Relaxed structures: Sc16S8AsSe15

A second As atom was put on Se sites at different distances from the first, in As-doped Sc2SSe2. All runs used one cell of 40 atoms, in which the atoms and the lattice relaxed.

Sc16S8AsSe15 (C2), relaxed in r2SCAN:
{"group": "C2", "cell": {"a": 16.622, "b": 11.572, "c": 12.373, "beta": 128.8}, "sites": [["As", "2b", 0, 0.6426, 0.5], ["S", "2a", 0, 0.8128, 0], ["S", "2b", 0, 0.3096, 0.5], ["S", "4c", 0.1246, 0.312, 0.8743], ["S", "4c", 0.126, 0.8133, 0.375], ["S", "4c", 0.2486, 0.3135, 0.248], ["Sc", "4c", 0.061, 0.4669, 0.6837], ["Sc", "4c", 0.0621, 0.1541, 0.6875], ["Sc", "4c", 0.0632, 0.6566, 0.1881], ["Sc", "4c", 0.0633, 0.9696, 0.1883], ["Sc", "4c", 0.1852, 0.6557, 0.5618], ["Sc", "4c", 0.1868, 0.4688, 0.0607], ["Sc", "4c", 0.1872, 0.156, 0.0626], ["Sc", "4c", 0.1878, 0.9695, 0.5628], ["Se", "2a", 0, 0.1361, 0], ["Se", "2a", 0, 0.4901, 0], ["Se", "2b", 0, 0.9879, 0.5], ["Se", "4c", 0.1229, 0.6366, 0.869], ["Se", "4c", 0.1249, 0.1357, 0.3755], ["Se", "4c", 0.125, 0.489, 0.3742], ["Se", "4c", 0.1258, 0.9887, 0.8764], ["Se", "4c", 0.2494, 0.6359, 0.2477], ["Se", "4c", 0.2497, 0.9889, 0.2493]]}

Sc16S8AsSe15 (C2), relaxed in PBEsol:
{"group": "C2", "cell": {"a": 16.458, "b": 11.328, "c": 12.213, "beta": 128.84}, "sites": [["As", "2b", 0, 0.6467, 0.5], ["S", "2a", 0, 0.8127, 0], ["S", "2b", 0, 0.3104, 0.5], ["S", "4c", 0.1245, 0.3123, 0.874], ["S", "4c", 0.1255, 0.8129, 0.375], ["S", "4c", 0.2492, 0.3131, 0.2485], ["Sc", "4c", 0.0612, 0.4698, 0.6843], ["Sc", "4c", 0.062, 0.1534, 0.6871], ["Sc", "4c", 0.063, 0.6548, 0.1879], ["Sc", "4c", 0.0633, 0.971, 0.1884], ["Sc", "4c", 0.1855, 0.6534, 0.562], ["Sc", "4c", 0.187, 0.4703, 0.061], ["Sc", "4c", 0.1872, 0.1545, 0.0622], ["Sc", "4c", 0.1878, 0.9708, 0.5628], ["Se", "2a", 0, 0.1411, 0], ["Se", "2a", 0, 0.4847, 0], ["Se", "2b", 0, 0.9829, 0.5], ["Se", "4c", 0.1236, 0.6417, 0.871], ["Se", "4c", 0.125, 0.4837, 0.374], ["Se", "4c", 0.1251, 0.1407, 0.3756], ["Se", "4c", 0.1254, 0.9839, 0.8757], ["Se", "4c", 0.2494, 0.9837, 0.2486], ["Se", "4c", 0.2496, 0.6409, 0.2483]]}

Sc8S4AsSe7 (C2), close pair, relaxed in r2SCAN:
{"group": "C2", "cell": {"a": 16.641, "b": 11.642, "c": 12.319, "beta": 128.85}, "sites": [["As", "4c", 0.043, 0.0922, 0.1291], ["S", "4c", 0.0608, 0.2503, 0.6873], ["S", "4c", 0.0632, 0.7442, 0.1899], ["S", "4c", 0.1865, 0.7512, 0.5601], ["S", "4c", 0.2007, 0.2546, 0.069], ["Sc", "2a", 0, 0.5836, 0], ["Sc", "2a", 0, 0.887, 0], ["Sc", "2b", 0, 0.0953, 0.5], ["Sc", "2b", 0, 0.4059, 0.5], ["Sc", "4c", 0.1237, 0.9014, 0.3722], ["Sc", "4c", 0.1261, 0.4076, 0.8756], ["Sc", "4c", 0.1262, 0.0952, 0.8799], ["Sc", "4c", 0.1264, 0.5891, 0.3786], ["Sc", "4c", 0.248, 0.0947, 0.2445], ["Sc", "4c", 0.248, 0.9082, 0.7484], ["Se", "4c", 0.0605, 0.572, 0.6859], ["Se", "4c", 0.061, 0.9313, 0.6893], ["Se", "4c", 0.0649, 0.4236, 0.1906], ["Se", "4c", 0.1836, 0.0721, 0.5515], ["Se", "4c", 0.187, 0.5733, 0.0644], ["Se", "4c", 0.1905, 0.9255, 0.0638], ["Se", "4c", 0.192, 0.4276, 0.5697]]}

Sc8S4AsSe7 (C2), close pair, relaxed in PBEsol:
{"group": "C2", "cell": {"a": 16.485, "b": 11.41, "c": 12.147, "beta": 128.9}, "sites": [["As", "4c", 0.0436, 0.0961, 0.1312], ["S", "4c", 0.0608, 0.2502, 0.6875], ["S", "4c", 0.063, 0.7435, 0.1896], ["S", "4c", 0.1862, 0.7516, 0.5594], ["S", "4c", 0.2001, 0.2544, 0.069], ["Sc", "2a", 0, 0.5816, 0], ["Sc", "2a", 0, 0.8876, 0], ["Sc", "2b", 0, 0.0936, 0.5], ["Sc", "2b", 0, 0.4072, 0.5], ["Sc", "4c", 0.123, 0.9049, 0.3699], ["Sc", "4c", 0.1262, 0.4091, 0.8758], ["Sc", "4c", 0.1265, 0.5879, 0.379], ["Sc", "4c", 0.1269, 0.0937, 0.8797], ["Sc", "4c", 0.2481, 0.9097, 0.7477], ["Sc", "4c", 0.2494, 0.0937, 0.2463], ["Se", "4c", 0.0607, 0.577, 0.6861], ["Se", "4c", 0.0615, 0.9261, 0.6893], ["Se", "4c", 0.0649, 0.4185, 0.191], ["Se", "4c", 0.1834, 0.0773, 0.5507], ["Se", "4c", 0.187, 0.5781, 0.0647], ["Se", "4c", 0.1904, 0.9212, 0.064], ["Se", "4c", 0.1913, 0.4223, 0.5693]]}

Sc8S4AsSe7 (C2), far pair, relaxed in r2SCAN:
{"group": "C2", "cell": {"a": 16.626, "b": 11.632, "c": 12.317, "beta": 128.86}, "sites": [["As", "2a", 0, 0.4836, 0], ["As", "2b", 0, 0.6416, 0.5], ["S", "2a", 0, 0.8164, 0], ["S", "2b", 0, 0.3086, 0.5], ["S", "4c", 0.1258, 0.3108, 0.8746], ["S", "4c", 0.1259, 0.8142, 0.3746], ["S", "4c", 0.2499, 0.3125, 0.25], ["Sc", "4c", 0.0626, 0.4642, 0.6845], ["Sc", "4c", 0.0626, 0.6607, 0.1845], ["Sc", "4c", 0.0627, 0.9718, 0.1885], ["Sc", "4c", 0.0627, 0.1531, 0.6885], ["Sc", "4c", 0.185, 0.4682, 0.0602], ["Sc", "4c", 0.1851, 0.6568, 0.5602], ["Sc", "4c", 0.188, 0.1556, 0.0635], ["Sc", "4c", 0.188, 0.9694, 0.5635], ["Se", "2a", 0, 0.1374, 0], ["Se", "2b", 0, 0.9876, 0.5], ["Se", "4c", 0.1211, 0.6358, 0.8651], ["Se", "4c", 0.1212, 0.4892, 0.3654], ["Se", "4c", 0.1259, 0.1361, 0.3775], ["Se", "4c", 0.1259, 0.9889, 0.8776], ["Se", "4c", 0.2496, 0.4891, 0.7476], ["Se", "4c", 0.2497, 0.6359, 0.2476]]}

Sc8S4AsSe7 (C2), far pair, relaxed in PBEsol:
{"group": "C2", "cell": {"a": 16.475, "b": 11.346, "c": 12.172, "beta": 128.94}, "sites": [["As", "2a", 0, 0.4777, 0], ["As", "2b", 0, 0.6473, 0.5], ["S", "2a", 0, 0.8155, 0], ["S", "2b", 0, 0.3095, 0.5], ["S", "4c", 0.1253, 0.3114, 0.8742], ["S", "4c", 0.1253, 0.8136, 0.3742], ["S", "4c", 0.25, 0.3125, 0.25], ["Sc", "4c", 0.0625, 0.4676, 0.6849], ["Sc", "4c", 0.0625, 0.6575, 0.1849], ["Sc", "4c", 0.0628, 0.152, 0.6882], ["Sc", "4c", 0.0628, 0.973, 0.1882], ["Sc", "4c", 0.1856, 0.6542, 0.5605], ["Sc", "4c", 0.1857, 0.4708, 0.0606], ["Sc", "4c", 0.1879, 0.971, 0.5631], ["Sc", "4c", 0.1879, 0.154, 0.0631], ["Se", "2a", 0, 0.1432, 0], ["Se", "2b", 0, 0.9817, 0.5], ["Se", "4c", 0.122, 0.6419, 0.8671], ["Se", "4c", 0.122, 0.4831, 0.367], ["Se", "4c", 0.1257, 0.9833, 0.8771], ["Se", "4c", 0.1257, 0.1417, 0.3771], ["Se", "4c", 0.25, 0.4834, 0.7485], ["Se", "4c", 0.25, 0.6416, 0.2485]]}
